Crystal record: Li3TaSe3S (Cm)

This crystal was derived from Na3TaS4 (I-42m) by replacing 75% of the S by Se in an ordered pattern, then replacing Na by Li.

Structure relaxed by HSE06 in a DFT program. Relaxed separately: r2SCAN and the machine-learned potential PET-OMAD-S.

Computing times, on virtual CPUs of a shared Intel Xeon server
Method | k-points | One run
HSE06 | 3×3×3 | 2.9 min on 1 CPU
r2SCAN | 6×6×6 | 3.4 min on 2 CPUs
HSEsol | 3×3×3 | 3.1 min on 1 CPU
PET-OMAD-S | n/a | under 1 s on 1 CPU
One run is the wall time to compute the 8-atom cell from scratch, at fixed geometry with those k-points, plus any analysis of its bands, orbitals and charges, which differs between methods. Semilocal runs correct the energies, forces and stresses of HSE06 and HSEsol for a coarse k-mesh, and a single run's time leaves them out.

The formation energy's elemental references include the S8 molecule. The HSE06 k-mesh is coarse, which can put its gap about 0.05 eV off.

The crystal is monoclinic (Cm). Its primitive cell in JSON:
{"lattice_angstrom": [[-2.9026, 2.9026, 5.6562], [2.9369, -2.9369, 5.6943], [2.918, 2.9522, -5.6752]], "species": ["Li", "Li", "Li", "S", "Se", "Se", "Se", "Ta"], "fractional": [[0.0051, 0.984, 0.0], [0.243, 0.7441, 0.4777], [0.7654, 0.2665, 0.5223], [0.1502, 0.6132, 0.0], [0.3814, 0.3864, 0.5286], [0.6096, 0.1452, 0.0], [0.8528, 0.8578, 0.4714], [0.4926, 0.5028, 0.0]]}

Band gap (eV): HSE06 gives 3.14, r2SCAN gives 2.60
Formation energy (eV/atom): HSE06 gives −1.172, r2SCAN gives −1.225, PET-OMAD-S gives −1.011
Volume per atom (Å³): HSE06 gives 24.32, r2SCAN gives 24.28, PET-OMAD-S gives 23.71
Bulk modulus (GPa): PET-OMAD-S gives 27
Harmonic-mean electron mass (m_e): r2SCAN gives 1.390
Harmonic-mean hole mass (m_e): r2SCAN gives 1.39

In HSE06 the gap is indirect.

At 0 K, HSE06 finds no imaginary vibration at the zone centre.